Relaxed structures: HfTi2RuO8

In HfTi2RuO8, one Ti atom in 6 (site 2 of 2) was replaced by V, Cr or Zr. All runs used one cell of 36 atoms, in which the atoms and the lattice relaxed.

HfTi2RuO8 (Pmmm), spin-polarized, not the ground state, relaxed in r2SCAN:
{"group": "Pmmm", "cell": {"a": 3.069, "b": 6.561, "c": 6.592}, "sites": [["Hf", "1f", 0.5, 0.5, 0], ["O", "2m", 0, 0.2956, 0], ["O", "2n", 0, 0.1943, 0.5], ["O", "2s", 0.5, 0, 0.1973], ["O", "2t", 0.5, 0.5, 0.3133], ["Ru", "1a", 0, 0, 0], ["Ti", "1d", 0.5, 0, 0.5], ["Ti", "1g", 0, 0.5, 0.5]]}

HfTi2RuO8 (Pmmm), spin-polarized, not the ground state, relaxed in PBEsol:
{"group": "Pmmm", "cell": {"a": 3.025, "b": 6.587, "c": 6.614}, "sites": [["Hf", "1f", 0.5, 0.5, 0], ["O", "2m", 0, 0.2955, 0], ["O", "2n", 0, 0.1936, 0.5], ["O", "2s", 0.5, 0, 0.197], ["O", "2t", 0.5, 0.5, 0.3137], ["Ru", "1a", 0, 0, 0], ["Ti", "1d", 0.5, 0, 0.5], ["Ti", "1g", 0, 0.5, 0.5]]}

HfTi2RuO8 (Pmmm), spin-polarized, not the ground state, relaxed in HSE06:
{"group": "Pmmm", "cell": {"a": 3.063, "b": 6.535, "c": 6.573}, "sites": [["Hf", "1f", 0.5, 0.5, 0], ["O", "2m", 0, 0.2949, 0], ["O", "2n", 0, 0.1939, 0.5], ["O", "2s", 0.5, 0, 0.1972], ["O", "2t", 0.5, 0.5, 0.3143], ["Ru", "1a", 0, 0, 0], ["Ti", "1d", 0.5, 0, 0.5], ["Ti", "1g", 0, 0.5, 0.5]]}

V substituting for Ti (site 2 of 2) in HfTi2RuO8 (Pmmm), 1 in 6, spin-polarized, not the ground state, relaxed in r2SCAN:
{"group": "Pmmm", "cell": {"a": 6.541, "b": 6.576, "c": 9.223}, "sites": [["Hf", "1d", 0.5, 0, 0.5], ["Hf", "2s", 0.5, 0, 0.1663], ["O", "2i", 0.2954, 0, 0], ["O", "2k", 0.2027, 0.5, 0], ["O", "2n", 0, 0.1972, 0.5], ["O", "2p", 0.5, 0.313, 0.5], ["O", "4u", 0, 0.1982, 0.1658], ["O", "4v", 0.5, 0.3139, 0.1683], ["O", "4w", 0.2953, 0, 0.3332], ["O", "4x", 0.1926, 0.5, 0.3328], ["Ru", "1a", 0, 0, 0], ["Ru", "2q", 0, 0, 0.3331], ["Ti", "1g", 0, 0.5, 0.5], ["Ti", "2r", 0, 0.5, 0.1695], ["Ti", "2t", 0.5, 0.5, 0.332], ["V", "1f", 0.5, 0.5, 0]]}

V substituting for Ti (site 2 of 2) in HfTi2RuO8 (Pmmm), 1 in 6, spin-polarized, not the ground state, relaxed in PBEsol:
{"group": "Pmmm", "cell": {"a": 6.573, "b": 6.606, "c": 9.053}, "sites": [["Hf", "1d", 0.5, 0, 0.5], ["Hf", "2s", 0.5, 0, 0.1658], ["O", "2i", 0.2956, 0, 0], ["O", "2k", 0.1994, 0.5, 0], ["O", "2n", 0, 0.1929, 0.5], ["O", "2p", 0.5, 0.3143, 0.5], ["O", "4u", 0, 0.2007, 0.1643], ["O", "4v", 0.5, 0.3158, 0.1618], ["O", "4w", 0.2961, 0, 0.3324], ["O", "4x", 0.1944, 0.5, 0.3335], ["Ru", "1a", 0, 0, 0], ["Ru", "2q", 0, 0, 0.3299], ["Ti", "1g", 0, 0.5, 0.5], ["Ti", "2r", 0, 0.5, 0.1669], ["Ti", "2t", 0.5, 0.5, 0.3329], ["V", "1f", 0.5, 0.5, 0]]}

V substituting for Ti (site 2 of 2) in HfTi2RuO8 (Pmmm), 1 in 6, spin-polarized, not the ground state, relaxed in HSE06:
{"group": "Pmmm", "cell": {"a": 6.517, "b": 6.556, "c": 9.2}, "sites": [["Hf", "1d", 0.5, 0, 0.5], ["Hf", "2s", 0.5, 0, 0.1663], ["O", "2i", 0.2948, 0, 0], ["O", "2k", 0.2023, 0.5, 0], ["O", "2n", 0, 0.1971, 0.5], ["O", "2p", 0.5, 0.3141, 0.5], ["O", "4u", 0, 0.1978, 0.1661], ["O", "4v", 0.5, 0.3151, 0.1678], ["O", "4w", 0.2947, 0, 0.3332], ["O", "4x", 0.1922, 0.5, 0.3328], ["Ru", "1a", 0, 0, 0], ["Ru", "2q", 0, 0, 0.3332], ["Ti", "1g", 0, 0.5, 0.5], ["Ti", "2r", 0, 0.5, 0.1694], ["Ti", "2t", 0.5, 0.5, 0.3321], ["V", "1f", 0.5, 0.5, 0]]}

Cr substituting for Ti (site 2 of 2) in HfTi2RuO8 (Pmmm), 1 in 6, spin-polarized, not the ground state, relaxed in r2SCAN:
{"group": "Pmmm", "cell": {"a": 6.585, "b": 6.609, "c": 9.148}, "sites": [["Cr", "1f", 0.5, 0.5, 0], ["Hf", "1d", 0.5, 0, 0.5], ["Hf", "2s", 0.5, 0, 0.1666], ["O", "2i", 0.294, 0, 0], ["O", "2k", 0.1903, 0.5, 0], ["O", "2n", 0, 0.1999, 0.5], ["O", "2p", 0.5, 0.3113, 0.5], ["O", "4u", 0, 0.1909, 0.1696], ["O", "4v", 0.5, 0.311, 0.1709], ["O", "4w", 0.293, 0, 0.3344], ["O", "4x", 0.1914, 0.5, 0.3335], ["Ru", "1a", 0, 0, 0], ["Ru", "2q", 0, 0, 0.3372], ["Ti", "1g", 0, 0.5, 0.5], ["Ti", "2r", 0, 0.5, 0.1649], ["Ti", "2t", 0.5, 0.5, 0.3301]]}

Cr substituting for Ti (site 2 of 2) in HfTi2RuO8 (Pmmm), 1 in 6, spin-polarized, not the ground state, relaxed in HSE06:
{"group": "Pmmm", "cell": {"a": 6.573, "b": 6.606, "c": 9.099}, "sites": [["Cr", "1f", 0.5, 0.5, 0], ["Hf", "1d", 0.5, 0, 0.5], ["Hf", "2s", 0.5, 0, 0.1666], ["O", "2i", 0.2932, 0, 0], ["O", "2k", 0.1886, 0.5, 0], ["O", "2n", 0, 0.2011, 0.5], ["O", "2p", 0.5, 0.312, 0.5], ["O", "4u", 0, 0.1899, 0.1721], ["O", "4v", 0.5, 0.3114, 0.1718], ["O", "4w", 0.2916, 0, 0.335], ["O", "4x", 0.1908, 0.5, 0.3338], ["Ru", "1a", 0, 0, 0], ["Ru", "2q", 0, 0, 0.3388], ["Ti", "1g", 0, 0.5, 0.5], ["Ti", "2r", 0, 0.5, 0.1651], ["Ti", "2t", 0.5, 0.5, 0.3302]]}

Zr substituting for Ti (site 2 of 2) in HfTi2RuO8 (Pmmm), 1 in 6, spin-polarized, not the ground state, relaxed in r2SCAN:
{"group": "Pmmm", "cell": {"a": 6.597, "b": 6.619, "c": 9.282}, "sites": [["Hf", "1d", 0.5, 0, 0.5], ["Hf", "2s", 0.5, 0, 0.1687], ["O", "2i", 0.2977, 0, 0], ["O", "2k", 0.1859, 0.5, 0], ["O", "2n", 0, 0.1966, 0.5], ["O", "2p", 0.5, 0.3126, 0.5], ["O", "4u", 0, 0.1964, 0.1667], ["O", "4v", 0.5, 0.3088, 0.1794], ["O", "4w", 0.2951, 0, 0.3346], ["O", "4x", 0.1929, 0.5, 0.3344], ["Ru", "1a", 0, 0, 0], ["Ru", "2q", 0, 0, 0.3338], ["Ti", "1g", 0, 0.5, 0.5], ["Ti", "2r", 0, 0.5, 0.1695], ["Ti", "2t", 0.5, 0.5, 0.3379], ["Zr", "1f", 0.5, 0.5, 0]]}

Zr substituting for Ti (site 2 of 2) in HfTi2RuO8 (Pmmm), 1 in 6, spin-polarized, not the ground state, relaxed in HSE06:
{"group": "Pmmm", "cell": {"a": 6.574, "b": 6.601, "c": 9.258}, "sites": [["Hf", "1d", 0.5, 0, 0.5], ["Hf", "2s", 0.5, 0, 0.1688], ["O", "2i", 0.297, 0, 0], ["O", "2k", 0.1855, 0.5, 0], ["O", "2n", 0, 0.1962, 0.5], ["O", "2p", 0.5, 0.3137, 0.5], ["O", "4u", 0, 0.1962, 0.1666], ["O", "4v", 0.5, 0.3097, 0.1795], ["O", "4w", 0.2943, 0, 0.3346], ["O", "4x", 0.1923, 0.5, 0.3343], ["Ru", "1a", 0, 0, 0], ["Ru", "2q", 0, 0, 0.3338], ["Ti", "1g", 0, 0.5, 0.5], ["Ti", "2r", 0, 0.5, 0.1694], ["Ti", "2t", 0.5, 0.5, 0.3378], ["Zr", "1f", 0.5, 0.5, 0]]}
